Relaxed structures: Ni3ZnAl2

In Ni3ZnAl2, one Al atom in 8 was replaced by Cu or Pb. All runs used one cell of 24 atoms, in which the atoms and the lattice relaxed.

Ni3ZnAl2 (P4/mmm), relaxed in r2SCAN (our DFT code):
{"group": "P4/mmm", "cell": {"a": 2.864, "c": 8.542}, "sites": [["Al", "2h", 0.5, 0.5, 0.1678], ["Ni", "1a", 0, 0, 0], ["Ni", "2g", 0, 0, 0.3297], ["Zn", "1d", 0.5, 0.5, 0.5]]}

Ni3ZnAl2 (P4/mmm), relaxed in PBEsol (our DFT code):
{"group": "P4/mmm", "cell": {"a": 2.865, "c": 8.51}, "sites": [["Al", "2h", 0.5, 0.5, 0.1683], ["Ni", "1a", 0, 0, 0], ["Ni", "2g", 0, 0, 0.3303], ["Zn", "1d", 0.5, 0.5, 0.5]]}

Ni3ZnAl2 (P4/mmm), relaxed in GAM (VASP):
{"group": "P4/mmm", "cell": {"a": 2.887, "c": 8.75}, "sites": [["Al", "2h", 0.5, 0.5, 0.1658], ["Ni", "1a", 0, 0, 0], ["Ni", "2g", 0, 0, 0.3262], ["Zn", "1d", 0.5, 0.5, 0.5]]}

Ni3ZnAl2 (P4/mmm), relaxed in HSE06 (our DFT code):
{"group": "P4/mmm", "cell": {"a": 2.832, "c": 8.825}, "sites": [["Al", "2h", 0.5, 0.5, 0.1654], ["Ni", "1a", 0, 0, 0], ["Ni", "2g", 0, 0, 0.3238], ["Zn", "1d", 0.5, 0.5, 0.5]]}

Cu substituting for Al in Ni3ZnAl2 (P4/mmm), 1 in 8, relaxed in r2SCAN (our DFT code):
{"group": "I4mm", "cell": {"a": 5.718, "c": 17.031}, "sites": [["Al", "2a", 0, 0, 0.1687], ["Al", "2a", 0, 0, 0.6662], ["Al", "2a", 0, 0, 0.8346], ["Al", "4b", 0, 0.5, 0.1662], ["Al", "4b", 0, 0.5, 0.3338], ["Cu", "2a", 0, 0, 0.3325], ["Ni", "8c", 0.2473, 0.2473, 0.7498], ["Ni", "8c", 0.249, 0.249, 0.0852], ["Ni", "8c", 0.2498, 0.2498, 0.915], ["Zn", "2a", 0, 0, 0.4989], ["Zn", "2a", 0, 0, 0.9993], ["Zn", "4b", 0, 0.5, 0.4999]]}

Cu substituting for Al in Ni3ZnAl2 (P4/mmm), 1 in 8, relaxed in PBEsol (our DFT code):
{"group": "I4mm", "cell": {"a": 5.718, "c": 16.963}, "sites": [["Al", "2a", 0, 0, 0.1689], ["Al", "2a", 0, 0, 0.6658], ["Al", "2a", 0, 0, 0.835], ["Al", "4b", 0, 0.5, 0.1659], ["Al", "4b", 0, 0.5, 0.3341], ["Cu", "2a", 0, 0, 0.3325], ["Ni", "8c", 0.2471, 0.2471, 0.7498], ["Ni", "8c", 0.2487, 0.2487, 0.0849], ["Ni", "8c", 0.2499, 0.2499, 0.4152], ["Zn", "2a", 0, 0, 0.4989], ["Zn", "2a", 0, 0, 0.9991], ["Zn", "4b", 0, 0.5, 0.4999]]}

Cu substituting for Al in Ni3ZnAl2 (P4/mmm), 1 in 8, relaxed in GAM (VASP):
{"group": "I4mm", "cell": {"a": 5.778, "c": 17.41}, "sites": [["Al", "2a", 0, 0, 0.1693], ["Al", "2a", 0, 0, 0.6667], ["Al", "2a", 0, 0, 0.8334], ["Al", "4b", 0, 0.5, 0.1671], ["Al", "4b", 0, 0.5, 0.3328], ["Cu", "2a", 0, 0, 0.3316], ["Ni", "8c", 0.2466, 0.2466, 0.7494], ["Ni", "8c", 0.2484, 0.2484, 0.9138], ["Ni", "8c", 0.2493, 0.2493, 0.0868], ["Zn", "2a", 0, 0, 0.0001], ["Zn", "2a", 0, 0, 0.499], ["Zn", "4b", 0, 0.5, 0.0001]]}

Cu substituting for Al in Ni3ZnAl2 (P4/mmm), 1 in 8, relaxed in HSE06 (our DFT code):
{"group": "I4mm", "cell": {"a": 5.729, "c": 17.141}, "sites": [["Al", "2a", 0, 0, 0.1695], ["Al", "2a", 0, 0, 0.6664], ["Al", "2a", 0, 0, 0.8338], ["Al", "4b", 0, 0.5, 0.1666], ["Al", "4b", 0, 0.5, 0.3333], ["Cu", "2a", 0, 0, 0.3319], ["Ni", "8c", 0.2459, 0.2459, 0.7492], ["Ni", "8c", 0.2473, 0.2473, 0.9136], ["Ni", "8c", 0.2493, 0.2493, 0.0872], ["Zn", "2a", 0, 0, 0.0003], ["Zn", "2a", 0, 0, 0.498], ["Zn", "4b", 0, 0.5, 0.0001]]}

Pb substituting for Al in Ni3ZnAl2 (P4/mmm), 1 in 8, relaxed in r2SCAN (our DFT code):
{"group": "I4mm", "cell": {"a": 5.762, "c": 17.546}, "sites": [["Al", "2a", 0, 0, 0.1626], ["Al", "2a", 0, 0, 0.6632], ["Al", "2a", 0, 0, 0.8322], ["Al", "4b", 0, 0.5, 0.1646], ["Al", "4b", 0, 0.5, 0.3338], ["Ni", "8c", 0.2377, 0.2377, 0.9197], ["Ni", "8c", 0.2419, 0.2419, 0.7447], ["Ni", "8c", 0.2495, 0.2495, 0.5853], ["Pb", "2a", 0, 0, 0.3352], ["Zn", "2a", 0, 0, 0.0048], ["Zn", "2a", 0, 0, 0.5031], ["Zn", "4b", 0, 0.5, 0.0016]]}

Pb substituting for Al in Ni3ZnAl2 (P4/mmm), 1 in 8, relaxed in PBEsol (our DFT code):
{"group": "I4mm", "cell": {"a": 5.778, "c": 17.374}, "sites": [["Al", "2a", 0, 0, 0.1627], ["Al", "2a", 0, 0, 0.6627], ["Al", "2a", 0, 0, 0.8327], ["Al", "4b", 0, 0.5, 0.1644], ["Al", "4b", 0, 0.5, 0.3341], ["Ni", "8c", 0.2377, 0.2377, 0.9198], ["Ni", "8c", 0.2411, 0.2411, 0.745], ["Ni", "8c", 0.2497, 0.2497, 0.585], ["Pb", "2a", 0, 0, 0.3352], ["Zn", "2a", 0, 0, 0.0046], ["Zn", "2a", 0, 0, 0.5029], ["Zn", "4b", 0, 0.5, 0.0015]]}

Pb substituting for Al in Ni3ZnAl2 (P4/mmm), 1 in 8, relaxed in GAM (VASP):
{"group": "I4mm", "cell": {"a": 5.848, "c": 17.755}, "sites": [["Al", "2a", 0, 0, 0.164], ["Al", "2a", 0, 0, 0.6637], ["Al", "2a", 0, 0, 0.8314], ["Al", "4b", 0, 0.5, 0.1655], ["Al", "4b", 0, 0.5, 0.3329], ["Ni", "8c", 0.2373, 0.2373, 0.9177], ["Ni", "8c", 0.2412, 0.2412, 0.7452], ["Ni", "8c", 0.2494, 0.2494, 0.5869], ["Pb", "2a", 0, 0, 0.3343], ["Zn", "2a", 0, 0, 0.0051], ["Zn", "2a", 0, 0, 0.5018], ["Zn", "4b", 0, 0.5, 0.0017]]}

Pb substituting for Al in Ni3ZnAl2 (P4/mmm), 1 in 8, relaxed in HSE06 (our DFT code):
{"group": "I4mm", "cell": {"a": 5.759, "c": 17.698}, "sites": [["Al", "2a", 0, 0, 0.163], ["Al", "2a", 0, 0, 0.6642], ["Al", "2a", 0, 0, 0.8318], ["Al", "4b", 0, 0.5, 0.1652], ["Al", "4b", 0, 0.5, 0.3335], ["Ni", "8c", 0.2382, 0.2382, 0.9175], ["Ni", "8c", 0.2423, 0.2423, 0.7447], ["Ni", "8c", 0.2496, 0.2496, 0.5875], ["Pb", "2a", 0, 0, 0.3346], ["Zn", "2a", 0, 0, 0.004], ["Zn", "2a", 0, 0, 0.503], ["Zn", "4b", 0, 0.5, 0.0016]]}
